Computed properties of Ni4O5 (Cmcm)

This crystal was built from Fe4O5 (Cmcm) by replacing Fe by Ni.

VASP relaxed the cell in PBEsol, with PBE PAW potentials (O, Ni), a 520 eV cutoff, Gaussian smearing of 0.1 eV. A copy was also relaxed with LDA+U (our DFT code; an effective U of 4 eV on Fe d and 6.2 eV on Ni d (orthogonalised atomic orbitals)).

Computing times, on virtual CPUs of a shared Intel Xeon (Granite Rapids) server
Method | k-points | One run
PBEsol (VASP) | 12×12×3 | not given
LDA+U (our DFT code) | 12×12×3 | 90 s on 8 CPUs
r2SCAN (our DFT code) | 12×12×3 | 2 min on 8 CPUs
One run is the wall time to compute the 18-atom cell from scratch, at fixed geometry with those k-points, plus any analysis of its bands, orbitals and charges, which differs between methods.

A machine-learned potential finds that this structure, once disturbed, distorts and gains at least 26 meV per atom. PBEsol often misses the gap of magnetic compounds like this one. The spins were started parallel, and another order may lie lower.

The crystal is orthorhombic (Cmcm). Its primitive cell in POSCAR format:
Ni4O5
1.0
1.3963 -4.6723 0
1.3963 4.6723 0
0 0 11.8375
O Ni
10 8
Direct
0.8353 0.1647 0.25
0.1647 0.8353 0.75
0.6444 0.3556 0.96
0.3556 0.6444 0.04
0.6444 0.3556 0.54
0.3556 0.6444 0.46
0.9118 0.0882 0.8569
0.0882 0.9118 0.1431
0.9118 0.0882 0.6431
0.0882 0.9118 0.3569
0 0 0.5
0 0 0
0.7317 0.2683 0.388
0.2683 0.7317 0.612
0.7317 0.2683 0.112
0.2683 0.7317 0.888
0.4748 0.5252 0.25
0.5252 0.4748 0.75

Property | Method and value
Formation energy (eV/atom) | PBEsol gives −0.760
Spin moment per atom (μB) | PBEsol gives 0.05, LDA+U gives 0.67
Volume per atom (Å³) | PBEsol gives 8.58

It has no band gap in PBEsol, and the states at the Fermi level are mainly Ni d and O p. The machine-learned potential MACE-MPA-0 disagrees on the volume per atom, giving 9.30 Å³. PBEsol in our DFT code has no result, as it didn't converge within the allowed steps. The hybrid HSE06 in our DFT code has no result, as its electronic state failed the program's own checks.

At 0 K, the machine-learned potential MACE-MPA-0 finds no imaginary vibration in a supercell of 72 atoms.